Crystal record: MgCd3S2Te2 (Amm2)

This crystal was derived from MgCd3Se2Te2 (Amm2; itself made from CdTe by substitution) by replacing Se by S.

HSE06: hybrid DFT (our DFT code), gave the structure
r2SCAN: meta-GGA DFT (our DFT code), relaxed for itself
PET-MAD-S 1.6: machine-learned potential, relaxed for itself
r2SCAN+D4: meta-GGA DFT (our DFT code), relaxed for itself

Computing times, on virtual CPUs of a shared AMD EPYC server
Method | k-points | One run
HSE06 (our DFT code) | 6×4×4 | 1.7 min on 4 CPUs
r2SCAN (our DFT code) | 6×4×4 | 84 s on 1 CPU
r2SCAN+D4 (our DFT code) | 6×4×4 | 44 s on 1 CPU
HSE12 (our DFT code) | 4×2×2 | 81 s on 1 CPU
PET-MAD-S 1.6 | n/a | under 1 s on 1 CPU
One run is the wall time to compute the 8-atom cell from scratch, at fixed geometry with those k-points, plus any analysis of its bands, orbitals and charges, which differs between methods. Semilocal runs correct the energies, forces and stresses of HSE12 (our DFT code) for a coarse k-mesh, and a single run's time leaves them out.

Spin-orbit coupling is left out of the properties listed below, though the crystal holds Te. The formation energy's elemental references include the S8 molecule.

Orthorhombic, Amm2 (No. 38), with a = 4.389 Å, b = 8.749 Å, c = 12.300 Å
Mg 2b (1/2, 0, 0.9819)
S 4e (1/2, 0.255, 0.3779)
Cd 4d (0, 0.247, 0.2650), 2b (1/2, 0, 0.4859)
Te 2a (0, 0, 0.6258), 2a (0, 0, 0.1207)

Mg has 2 S at 2.50 and 2 Te at 2.78 Å; Cd has 2 S at 2.59 to 2.60 and 2 Te at 2.79 to 2.80 Å.

Property | HSE06 | r2SCAN | PET-MAD-S 1.6 | r2SCAN+D4
Band gap (eV) | 1.64 | 1.24 | n/a | 1.26
Formation energy (eV/atom) | −0.801 | −0.819 | −0.833 | n/a
Volume per atom (Å³) | 29.52 | 29.45 | 29.43 | 29.10
Bulk modulus (GPa) | n/a | n/a | 46 | n/a
Harmonic-mean electron mass (m_e) | n/a | 0.152 | n/a | 0.154
Harmonic-mean hole mass (m_e) | n/a | 0.33 | n/a | 0.33

In HSE06 the gap is direct. Local-orbital LDA in the program CP2K disagrees on the band gap, giving 0.64 eV. PBEsol in our DFT code disagrees on the band gap, giving 0.73 eV.

At 0 K, HSE06 finds no imaginary vibration at the zone centre.